Relaxed structures: Hg3Zn5S8

In Hg3Zn5S8, one Hg atom in 9 (site 3 of 3) was replaced by Tl or Pb. All runs used one cell of 48 atoms, in which the atoms and the lattice relaxed.

Tl substituting for Hg (site 3 of 3) in Hg3Zn5S8 (P3m1), 1 in 9, spin-polarized, relaxed in PBE (VASP):
{"group": "P31m", "cell": {"a": 6.893, "c": 26.542}, "sites": [["Hg", "2b", "1/3", "2/3", 0.5046], ["Hg", "3c", 0, 0.3308, 0.76], ["Hg", "3c", 0, 0.6681, 0.2458], ["S", "1a", 0, 0, 0.0887], ["S", "1a", 0, 0, 0.6068], ["S", "2b", "1/3", "2/3", 0.0886], ["S", "2b", "1/3", "2/3", 0.6006], ["S", "3c", 0, 0.333, 0.8562], ["S", "3c", 0, 0.3343, 0.2043], ["S", "3c", 0, 0.3476, 0.4576], ["S", "3c", 0, 0.6637, 0.7181], ["S", "3c", 0, 0.6666, 0.9723], ["S", "3c", 0, 0.6687, 0.3422], ["Tl", "1a", 0, 0, 0.5017], ["Zn", "1a", 0, 0, 0], ["Zn", "2b", "1/3", "2/3", 0], ["Zn", "3c", 0, 0.3334, 0.1161], ["Zn", "3c", 0, 0.336, 0.3692], ["Zn", "3c", 0, 0.6656, 0.63], ["Zn", "3c", 0, 0.6666, 0.8836]]}

Pb substituting for Hg (site 3 of 3) in Hg3Zn5S8 (P3m1), 1 in 9, relaxed in PBE (VASP):
{"group": "P31m", "cell": {"a": 6.887, "c": 26.664}, "sites": [["Hg", "2b", "1/3", "2/3", 0.5046], ["Hg", "3c", 0, 0.3268, 0.761], ["Hg", "3c", 0, 0.6687, 0.2448], ["Pb", "1a", 0, 0, 0.5022], ["S", "1a", 0, 0, 0.0884], ["S", "1a", 0, 0, 0.6127], ["S", "2b", "1/3", "2/3", 0.0883], ["S", "2b", "1/3", "2/3", 0.6005], ["S", "3c", 0, 0.3326, 0.8569], ["S", "3c", 0, 0.3347, 0.2034], ["S", "3c", 0, 0.3507, 0.4556], ["S", "3c", 0, 0.6594, 0.7196], ["S", "3c", 0, 0.6665, 0.9725], ["S", "3c", 0, 0.6695, 0.3408], ["Zn", "1a", 0, 0, 0], ["Zn", "2b", "1/3", "2/3", 0], ["Zn", "3c", 0, 0.3334, 0.1156], ["Zn", "3c", 0, 0.3372, 0.3676], ["Zn", "3c", 0, 0.6664, 0.6318], ["Zn", "3c", 0, 0.6666, 0.8841]]}
